Relaxed structures: Sb

One point defect at a time was put into pure Sb: Sb vacancy; B interstitial; N interstitial. The perfect cell has 32 atoms. Its lattice was held, and the atoms relaxed.

A neutral N interstitial in Sb (R-3m), 32-atom cell, relaxed in PBE (VASP):
33
Lattice="8.7544 5.0544 3.8309 8.7544 -5.0544 -3.8309 0 10.1087 -3.8309" pbc="T T T"
Sb 6.307 1.479 -4.686
Sb 4.429 4.732 -4.686
Sb 8.81 5.093 -4.562
Sb 8.799 -2.478 -4.532
Sb 10.969 1.279 -4.534
Sb 2.249 8.869 -4.532
Sb 6.586 8.87 -4.534
Sb 13.147 7.597 -3.669
Sb 8.708 0.087 -3.072
Sb 4.424 7.507 -3.072
Sb 6.656 3.849 -2.973
Sb 11.013 3.819 -3.042
Sb 8.808 7.637 -3.042
N 13.209 7.633 -1.584
Sb 10.749 -1.074 -0.948
Sb 4.439 9.856 -0.948
Sb 11.205 6.476 -0.815
Sb 4.432 2.565 -0.734
Sb 8.817 2.594 -0.713
Sb 13.18 2.556 -0.723
Sb 6.65 6.348 -0.713
Sb 8.799 10.146 -0.723
Sb 2.248 1.304 0.812
Sb 6.624 1.315 0.804
Sb 10.985 1.299 0.804
Sb 15.373 1.293 0.817
Sb 4.445 5.088 0.804
Sb 8.904 5.147 0.759
Sb 13.17 5.054 0.848
Sb 6.612 8.873 0.804
Sb 10.956 8.888 0.848
Sb 8.8 12.676 0.817
Sb 6.783 3.923 2.955
